Relaxed structures: CdZnSeTe

Films of CdZnSeTe with (11-20) faces were cut to different thicknesses. Each has the bulk's composition, and bare surfaces. Indices refer to the conventional cell of the ordered crystal (R3m). The in-plane lattice was held at the bulk's, and all atoms relaxed.

The (11-20) surface of CdZnSeTe (R3m), 10.9 Å film, relaxed in PBE:
20
Lattice="7.568 -0.0002 0 -2.5315 7.1463 0 0 0 21.7365" pbc="T T F"
Se 3.686 2.623 6.33
Te -1.14 6.28 6.302
Zn 1.603 1.634 7.017
Cd 3.981 5.137 7.004
Cd 4.851 1.828 8.591
Zn -0.041 5.483 8.588
Te -0.02 2.789 8.703
Se 2.319 6.283 8.695
Zn 1.271 1.876 10.868
Se 3.624 2.686 10.868
Cd 3.613 5.386 10.868
Te -1.245 6.332 10.868
Te -0.02 2.789 13.034
Se 2.319 6.283 13.041
Cd 4.851 1.828 13.145
Zn -0.041 5.483 13.148
Zn 1.603 1.634 14.719
Cd 3.981 5.137 14.732
Se 3.686 2.623 15.406
Te -1.14 6.28 15.434

The (11-20) surface of CdZnSeTe (R3m), 15.3 Å film, relaxed in PBE:
28
Lattice="7.568 -0.0002 0 -2.5315 7.1463 0 0 0 26.1047" pbc="T T F"
Se 3.702 2.612 6.318
Te -1.121 6.266 6.292
Zn 1.625 1.618 7.019
Cd 4.004 5.122 7.011
Cd 4.883 1.802 8.562
Zn -0.009 5.462 8.566
Te 0.005 2.771 8.711
Se 2.347 6.263 8.711
Se 3.64 2.676 10.833
Te -1.228 6.32 10.838
Zn 1.296 1.857 10.888
Cd 3.642 5.367 10.902
Cd 4.894 1.815 13.052
Te 0.025 2.757 13.052
Zn 0.007 5.437 13.052
Se 2.344 6.271 13.052
Zn 1.296 1.857 15.217
Cd 3.642 5.367 15.203
Se 3.64 2.676 15.272
Te -1.228 6.32 15.267
Te 0.005 2.771 17.394
Se 2.347 6.263 17.394
Cd 4.883 1.802 17.543
Zn -0.009 5.462 17.538
Zn 1.625 1.618 19.086
Cd 4.004 5.122 19.093
Se 3.702 2.612 19.786
Te -1.121 6.266 19.813

The (11-20) surface of CdZnSeTe (R3m), 19.7 Å film, relaxed in PBE:
36
Lattice="7.568 -0.0002 0 -2.5315 7.1463 0 0 0 30.473" pbc="T T F"
Se 3.713 2.604 6.311
Te -1.109 6.258 6.286
Zn 1.637 1.609 7.016
Cd 4.017 5.113 7.011
Cd 4.897 1.792 8.551
Zn 0.005 5.453 8.558
Te 0.017 2.762 8.71
Se 2.361 6.253 8.712
Se 3.651 2.668 10.82
Te -1.216 6.311 10.828
Zn 1.308 1.848 10.89
Cd 3.654 5.36 10.909
Cd 4.913 1.8 13.027
Zn 0.026 5.425 13.032
Te 0.04 2.746 13.058
Se 2.362 6.258 13.064
Zn 1.307 1.847 15.236
Se 3.644 2.674 15.236
Cd 3.657 5.359 15.236
Te -1.224 6.316 15.236
Cd 4.913 1.8 17.446
Te 0.04 2.746 17.415
Zn 0.026 5.425 17.44
Se 2.362 6.258 17.409
Zn 1.308 1.848 19.583
Cd 3.654 5.36 19.564
Te -1.216 6.311 19.645
Se 3.651 2.668 19.653
Te 0.017 2.762 21.763
Se 2.361 6.253 21.761
Cd 4.897 1.792 21.922
Zn 0.005 5.453 21.915
Zn 1.637 1.609 23.457
Cd 4.017 5.113 23.462
Se 3.713 2.604 24.161
Te -1.109 6.258 24.187
